Orthorhombic In2BSb2As from first principles

This crystal was built from In2GaP2As (Imm2; itself made from InP by substitution) by replacing P by Sb, then replacing Ga by B.

Structure relaxed by PBEsol in a DFT program. Relaxed separately: the machine-learned potential PET-MAD-S 1.6 and r2SCAN.

Computing times, on virtual CPUs of a shared Intel Xeon (Granite Rapids) server
Method | k-points | One run
PBEsol | 8×8×8 | 3.8 min on 1 CPU
r2SCAN | 8×8×8 | 24 s on 8 CPUs
PET-MAD-S 1.6 | n/a | under 1 s on 1 CPU
One run is the wall time to compute the 6-atom cell from scratch, at fixed geometry with those k-points, plus any analysis of its bands, orbitals and charges, which differs between methods.

The density of states is a broadened average over interpolated bands, and can be 20% or more from the value at the Fermi level itself.

data_In2BSb2As
_symmetry_space_group_name_H-M 'Imm2'
_symmetry_Int_Tables_number 44
_cell_length_a 4.074
_cell_length_b 12.637
_cell_length_c 6.071
_cell_angle_alpha 90
_cell_angle_beta 90
_cell_angle_gamma 90
loop_
_atom_site_label
_atom_site_fract_x
_atom_site_fract_y
_atom_site_fract_z
Sb1 0 0.1448 0.7936
B1 0 0 0.0134
As1 0.5 0 0.1853
In1 0 0.3478 0.982

At 0 K, PET-MAD-S 1.6 finds no imaginary vibration in a supercell of 48 atoms. In PBEsol it is unstable against its elements.

Formation energy (eV/atom): PBEsol gives 0.212, PET-MAD-S 1.6 gives 0.098, r2SCAN gives 0.102
Volume per atom (Å³): PBEsol gives 26.04, PET-MAD-S 1.6 gives 26.20, r2SCAN gives 26.65
Bulk modulus (GPa): PET-MAD-S 1.6 gives 56
Density of states at E_F (states/eV per atom): PBEsol gives 0.07, r2SCAN gives 0.06

It has no band gap in PBEsol.